Relaxed structures: Ge3Si

One point defect at a time was put into Ge3Si: Si vacancy; Ge vacancy (site 2 of 3); Ge vacancy (site 3 of 3). The perfect cell has 32 atoms. Its lattice was held, and the atoms relaxed.

Ge3Si (P-6m2), relaxed in LAK (VASP):
{"group": "P-6m2", "cell": {"a": 4.016, "c": 13.27}, "sites": [["Ge", "2g", 0, 0, 0.0947], ["Ge", "2h", "1/3", "2/3", 0.1599], ["Ge", "2h", "1/3", "2/3", 0.3495], ["Si", "2g", 0, 0, 0.4103]]}

A neutral Si vacancy in Ge3Si (P-6m2), 32-atom cell, relaxed in r2SCAN (VASP):
{"group": "P3m1", "cell": {"a": 7.901, "c": 13.046}, "sites": [["Ge", "1a", 0, 0, 0.0974], ["Ge", "1a", 0, 0, 0.9074], ["Ge", "1c", "2/3", "1/3", 0.1574], ["Ge", "1c", "2/3", "1/3", 0.3468], ["Ge", "1c", "2/3", "1/3", 0.6531], ["Ge", "1c", "2/3", "1/3", 0.8418], ["Ge", "3d", 0.001, 0.5005, 0.9041], ["Ge", "3d", 0.0014, 0.5007, 0.0944], ["Ge", "3d", 0.1622, 0.3244, 0.6469], ["Ge", "3d", 0.1652, 0.3303, 0.8386], ["Ge", "3d", 0.1674, 0.3348, 0.1636], ["Ge", "3d", 0.1694, 0.3388, 0.3531], ["Si", "1a", 0, 0, 0.5681], ["Si", "3d", 0.5, 0.0001, 0.593], ["Si", "3d", 0.5019, 0.0037, 0.4126]]}

A neutral Si vacancy in Ge3Si (P-6m2), 32-atom cell, relaxed in PBEsol (GPAW):
{"group": "P3m1", "cell": {"a": 7.92, "c": 13.052}, "sites": [["Ge", "1a", 0, 0, 0.0962], ["Ge", "1a", 0, 0, 0.9069], ["Ge", "1c", "2/3", "1/3", 0.1582], ["Ge", "1c", "2/3", "1/3", 0.3485], ["Ge", "1c", "2/3", "1/3", 0.6531], ["Ge", "1c", "2/3", "1/3", 0.8425], ["Ge", "3d", 0.0028, 0.5014, 0.9052], ["Ge", "3d", 0.004, 0.502, 0.0971], ["Ge", "3d", 0.1551, 0.3102, 0.3615], ["Ge", "3d", 0.1617, 0.3234, 0.6429], ["Ge", "3d", 0.1647, 0.3294, 0.8358], ["Ge", "3d", 0.1653, 0.3306, 0.1686], ["Si", "1a", 0, 0, 0.5565], ["Si", "3d", 0.0006, 0.5003, 0.4087], ["Si", "3d", 0.5008, 0.0016, 0.5898]]}

A neutral Si vacancy in Ge3Si (P-6m2), 32-atom cell, relaxed in LAK (VASP):
{"group": "P3m1", "cell": {"a": 8.032, "c": 13.27}, "sites": [["Ge", "1a", 0, 0, 0.1586], ["Ge", "1a", 0, 0, 0.348], ["Ge", "1a", 0, 0, 0.6516], ["Ge", "1a", 0, 0, 0.8403], ["Ge", "1b", "1/3", "2/3", 0.0987], ["Ge", "1b", "1/3", "2/3", 0.9077], ["Ge", "3d", 0.0024, 0.5012, 0.8387], ["Ge", "3d", 0.0095, 0.5047, 0.6473], ["Ge", "3d", 0.3335, 0.1667, 0.0936], ["Ge", "3d", 0.3337, 0.1669, 0.9038], ["Ge", "3d", 0.5016, 0.0031, 0.1624], ["Ge", "3d", 0.5101, 0.0202, 0.3512], ["Si", "1b", "1/3", "2/3", 0.5701], ["Si", "3d", 0.3287, 0.1643, 0.4153], ["Si", "3d", 0.3343, 0.1671, 0.593]]}

A neutral Ge vacancy (site 2 of 3) in Ge3Si (P-6m2), 32-atom cell, relaxed in r2SCAN (VASP):
{"group": "P3m1", "cell": {"a": 7.901, "c": 13.046}, "sites": [["Ge", "1a", 0, 0, 0.0648], ["Ge", "1c", "2/3", "1/3", 0.1598], ["Ge", "1c", "2/3", "1/3", 0.3485], ["Ge", "1c", "2/3", "1/3", 0.6508], ["Ge", "1c", "2/3", "1/3", 0.8407], ["Ge", "3d", 0.0016, 0.5008, 0.0974], ["Ge", "3d", 0.1603, 0.3206, 0.1548], ["Ge", "3d", 0.1643, 0.3286, 0.8463], ["Ge", "3d", 0.1653, 0.3307, 0.3465], ["Ge", "3d", 0.1671, 0.3342, 0.6554], ["Ge", "3d", 0.5013, 0.0025, 0.9093], ["Si", "1a", 0, 0, 0.4109], ["Si", "1a", 0, 0, 0.5928], ["Si", "3d", 0.0002, 0.5001, 0.4082], ["Si", "3d", 0.0011, 0.5006, 0.5909]]}

A neutral Ge vacancy (site 2 of 3) in Ge3Si (P-6m2), 32-atom cell, relaxed in PBEsol (GPAW):
{"group": "P3m1", "cell": {"a": 7.92, "c": 13.052}, "sites": [["Ge", "1a", 0, 0, 0.0595], ["Ge", "1c", "2/3", "1/3", 0.1596], ["Ge", "1c", "2/3", "1/3", 0.3488], ["Ge", "1c", "2/3", "1/3", 0.6519], ["Ge", "1c", "2/3", "1/3", 0.8423], ["Ge", "3d", 0.0018, 0.5009, 0.9058], ["Ge", "3d", 0.0019, 0.5009, 0.0949], ["Ge", "3d", 0.1542, 0.3084, 0.8493], ["Ge", "3d", 0.1598, 0.3196, 0.1543], ["Ge", "3d", 0.1655, 0.331, 0.3463], ["Ge", "3d", 0.1663, 0.3326, 0.6573], ["Si", "1a", 0, 0, 0.4108], ["Si", "1a", 0, 0, 0.592], ["Si", "3d", 0.0003, 0.5001, 0.4096], ["Si", "3d", 0.0014, 0.5007, 0.5923]]}

A neutral Ge vacancy (site 2 of 3) in Ge3Si (P-6m2), 32-atom cell, relaxed in LAK (VASP):
{"group": "P3m1", "cell": {"a": 8.032, "c": 13.27}, "sites": [["Ge", "1a", 0, 0, 0.0631], ["Ge", "1c", "2/3", "1/3", 0.1608], ["Ge", "1c", "2/3", "1/3", 0.349], ["Ge", "1c", "2/3", "1/3", 0.6476], ["Ge", "1c", "2/3", "1/3", 0.837], ["Ge", "3d", 0.0048, 0.5024, 0.1037], ["Ge", "3d", 0.1569, 0.3139, 0.1581], ["Ge", "3d", 0.1653, 0.3305, 0.3488], ["Ge", "3d", 0.1694, 0.3389, 0.6503], ["Ge", "3d", 0.1878, 0.3756, 0.838], ["Ge", "3d", 0.5051, 0.0101, 0.9156], ["Si", "1a", 0, 0, 0.4147], ["Si", "1a", 0, 0, 0.5955], ["Si", "3d", 0.5001, 0.0001, 0.408], ["Si", "3d", 0.5001, 0.0002, 0.5865]]}

A neutral Ge vacancy (site 3 of 3) in Ge3Si (P-6m2), 32-atom cell, relaxed in r2SCAN (VASP):
{"group": "P3m1", "cell": {"a": 7.901, "c": 13.046}, "sites": [["Ge", "1a", 0, 0, 0.1585], ["Ge", "1a", 0, 0, 0.3479], ["Ge", "1a", 0, 0, 0.6688], ["Ge", "1b", "1/3", "2/3", 0.0954], ["Ge", "1b", "1/3", "2/3", 0.9059], ["Ge", "3d", 0.0003, 0.5002, 0.6507], ["Ge", "3d", 0.0013, 0.5006, 0.8392], ["Ge", "3d", 0.3226, 0.1613, 0.8998], ["Ge", "3d", 0.3331, 0.1666, 0.09], ["Ge", "3d", 0.5004, 0.0008, 0.3496], ["Ge", "3d", 0.5007, 0.0015, 0.1585], ["Si", "1b", "1/3", "2/3", 0.4087], ["Si", "1b", "1/3", "2/3", 0.5901], ["Si", "3d", 0.3275, 0.1638, 0.5952], ["Si", "3d", 0.331, 0.1655, 0.4116]]}

A neutral Ge vacancy (site 3 of 3) in Ge3Si (P-6m2), 32-atom cell, relaxed in LAK (VASP):
{"group": "P3m1", "cell": {"a": 8.032, "c": 13.27}, "sites": [["Ge", "1a", 0, 0, 0.1587], ["Ge", "1a", 0, 0, 0.3493], ["Ge", "1a", 0, 0, 0.6667], ["Ge", "1b", "1/3", "2/3", 0.0961], ["Ge", "1b", "1/3", "2/3", 0.9065], ["Ge", "3d", 0.0038, 0.5019, 0.8365], ["Ge", "3d", 0.3342, 0.1671, 0.0919], ["Ge", "3d", 0.3354, 0.1677, 0.9018], ["Ge", "3d", 0.5001, 0.0003, 0.648], ["Ge", "3d", 0.5002, 0.0005, 0.3509], ["Ge", "3d", 0.5004, 0.0009, 0.1601], ["Si", "1b", "1/3", "2/3", 0.4098], ["Si", "1b", "1/3", "2/3", 0.5885], ["Si", "3d", 0.3272, 0.1636, 0.5929], ["Si", "3d", 0.3316, 0.1658, 0.4124]]}
